Relaxed structures: C10H22MgN4O16P4

Hydrostatic pressure was applied to C10H22MgN4O16P4. The atoms and the lattice relaxed at each pressure.

C10H22MgN4O16P4 (P-1), relaxed in rVV10:
{"group": "P-1", "cell": {"a": 7.257, "b": 8.588, "c": 9.581, "alpha": 105.14, "beta": 109.36, "gamma": 97.96}, "sites": [["C", "2i", 0.0159, 0.2701, 0.3782], ["C", "2i", 0.0738, 0.2243, 0.5096], ["C", "2i", 0.2907, 0.4598, 0.5565], ["C", "2i", 0.366, 0.336, 0.7726], ["C", "2i", 0.4822, 0.1981, 0.7696], ["H", "2i", 0.0071, 0.1221, 0.5373], ["H", "2i", 0.0152, 0.1864, 0.9936], ["H", "2i", 0.1074, 0.7905, 0.734], ["H", "2i", 0.1506, 0.4876, 0.336], ["H", "2i", 0.2469, 0.2645, 0.0348], ["H", "2i", 0.2604, 0.3144, 0.829], ["H", "2i", 0.3251, 0.0428, 0.3875], ["H", "2i", 0.3461, 0.0301, 0.0316], ["H", "2i", 0.3894, 0.9524, 0.6436], ["H", "2i", 0.4131, 0.5715, 0.6149], ["H", "2i", 0.4699, 0.4586, 0.8406], ["Mg", "1c", 0, 0.5, 0], ["N", "2i", 0.1523, 0.4169, 0.4106], ["N", "2i", 0.2464, 0.343, 0.6186], ["O", "2i", 0.1145, 0.2908, 0.0227], ["O", "2i", 0.1786, 0.6202, 0.2385], ["O", "2i", 0.2222, 0.6052, 0.9426], ["O", "2i", 0.2289, 0.9314, 0.3201], ["O", "2i", 0.2595, 0.9157, 0.0121], ["O", "2i", 0.3368, 0.0396, 0.6979], ["O", "2i", 0.4602, 0.804, 0.5042], ["O", "2i", 0.4671, 0.2084, 0.0574], ["P", "2i", 0.3396, 0.7833, 0.3328], ["P", "2i", 0.3775, 0.7711, 0.0169]]}

C10H22MgN4O16P4 (P-1), at 2 GPa, relaxed in rVV10:
{"group": "P-1", "cell": {"a": 7.091, "b": 8.489, "c": 9.167, "alpha": 104.94, "beta": 107.78, "gamma": 97.87}, "sites": [["C", "2i", 0.0185, 0.2671, 0.3838], ["C", "2i", 0.08, 0.2234, 0.5212], ["C", "2i", 0.2909, 0.4625, 0.5607], ["C", "2i", 0.3742, 0.3396, 0.7861], ["C", "2i", 0.4871, 0.1968, 0.7797], ["H", "2i", 0.0179, 0.1207, 0.5546], ["H", "2i", 0.0223, 0.1879, 0.0061], ["H", "2i", 0.104, 0.7975, 0.73], ["H", "2i", 0.1451, 0.4872, 0.3333], ["H", "2i", 0.2587, 0.2671, 0.0549], ["H", "2i", 0.2702, 0.3225, 0.8506], ["H", "2i", 0.3246, 0.0513, 0.389], ["H", "2i", 0.3381, 0.0334, 0.0327], ["H", "2i", 0.388, 0.9496, 0.6537], ["H", "2i", 0.41, 0.5771, 0.6175], ["H", "2i", 0.4824, 0.4611, 0.8506], ["Mg", "1c", 0, 0.5, 0], ["N", "2i", 0.1511, 0.4159, 0.4116], ["N", "2i", 0.2511, 0.3454, 0.6288], ["O", "2i", 0.1221, 0.2927, 0.0329], ["O", "2i", 0.1711, 0.6271, 0.2385], ["O", "2i", 0.2155, 0.604, 0.9288], ["O", "2i", 0.225, 0.9403, 0.3228], ["O", "2i", 0.2457, 0.9162, 0.0007], ["O", "2i", 0.3379, 0.0402, 0.7125], ["O", "2i", 0.4565, 0.8049, 0.5077], ["O", "2i", 0.4769, 0.2082, 0.0818], ["P", "2i", 0.3351, 0.7889, 0.3328], ["P", "2i", 0.3685, 0.7715, 0.0022]]}

C10H22MgN4O16P4 (P-1), at 4 GPa, relaxed in rVV10:
{"group": "P-1", "cell": {"a": 6.939, "b": 8.433, "c": 8.907, "alpha": 104.66, "beta": 106.59, "gamma": 97.97}, "sites": [["C", "2i", 0.0234, 0.2667, 0.3857], ["C", "2i", 0.0861, 0.2227, 0.5261], ["C", "2i", 0.2928, 0.4662, 0.5641], ["C", "2i", 0.3793, 0.3416, 0.7938], ["C", "2i", 0.4891, 0.1954, 0.7857], ["H", "2i", 0.0273, 0.1179, 0.5612], ["H", "2i", 0.0278, 0.1917, 0.0156], ["H", "2i", 0.0969, 0.8005, 0.7297], ["H", "2i", 0.1439, 0.4907, 0.3327], ["H", "2i", 0.2685, 0.2705, 0.0704], ["H", "2i", 0.2745, 0.3277, 0.863], ["H", "2i", 0.3257, 0.0582, 0.3901], ["H", "2i", 0.3295, 0.0344, 0.0338], ["H", "2i", 0.384, 0.9479, 0.6605], ["H", "2i", 0.409, 0.5833, 0.6213], ["H", "2i", 0.4919, 0.4616, 0.8561], ["Mg", "1c", 0, 0.5, 0], ["N", "2i", 0.1532, 0.4181, 0.4127], ["N", "2i", 0.2552, 0.3471, 0.6343], ["O", "2i", 0.1297, 0.297, 0.0433], ["O", "2i", 0.1628, 0.634, 0.2382], ["O", "2i", 0.2141, 0.604, 0.9207], ["O", "2i", 0.2226, 0.9481, 0.3245], ["O", "2i", 0.2347, 0.9161, 0.9946], ["O", "2i", 0.3347, 0.0412, 0.7206], ["O", "2i", 0.4519, 0.8054, 0.5097], ["O", "2i", 0.4809, 0.2037, 0.0965], ["P", "2i", 0.3308, 0.7939, 0.3328], ["P", "2i", 0.364, 0.7732, 0.9937]]}

C10H22MgN4O16P4 (P-1), at 8 GPa, relaxed in rVV10:
{"group": "P-1", "cell": {"a": 6.691, "b": 8.332, "c": 8.605, "alpha": 103.97, "beta": 105.23, "gamma": 98.03}, "sites": [["C", "2i", 0.028, 0.2698, 0.3887], ["C", "2i", 0.093, 0.2247, 0.5325], ["C", "2i", 0.2968, 0.4733, 0.5675], ["C", "2i", 0.388, 0.3454, 0.8024], ["C", "2i", 0.4912, 0.1923, 0.7927], ["H", "2i", 0.0382, 0.1166, 0.5694], ["H", "2i", 0.0395, 0.1995, 0.0292], ["H", "2i", 0.0906, 0.8004, 0.7282], ["H", "2i", 0.1409, 0.4988, 0.3317], ["H", "2i", 0.2819, 0.3372, 0.8783], ["H", "2i", 0.286, 0.2781, 0.0932], ["H", "2i", 0.3121, 0.0348, 0.0356], ["H", "2i", 0.3284, 0.0695, 0.391], ["H", "2i", 0.3751, 0.9459, 0.6681], ["H", "2i", 0.4111, 0.5928, 0.6241], ["H", "2i", 0.4916, 0.5374, 0.1394], ["Mg", "1c", 0, 0.5, 0], ["N", "2i", 0.1556, 0.4242, 0.4137], ["N", "2i", 0.262, 0.3513, 0.6404], ["O", "2i", 0.1443, 0.3064, 0.0601], ["O", "2i", 0.1461, 0.6461, 0.2358], ["O", "2i", 0.2137, 0.6049, 0.9118], ["O", "2i", 0.215, 0.9158, 0.9878], ["O", "2i", 0.2182, 0.9618, 0.3247], ["O", "2i", 0.3265, 0.043, 0.7282], ["O", "2i", 0.4419, 0.8064, 0.5104], ["O", "2i", 0.4852, 0.1927, 0.1132], ["P", "2i", 0.3224, 0.8022, 0.3314], ["P", "2i", 0.3582, 0.7779, 0.9842]]}
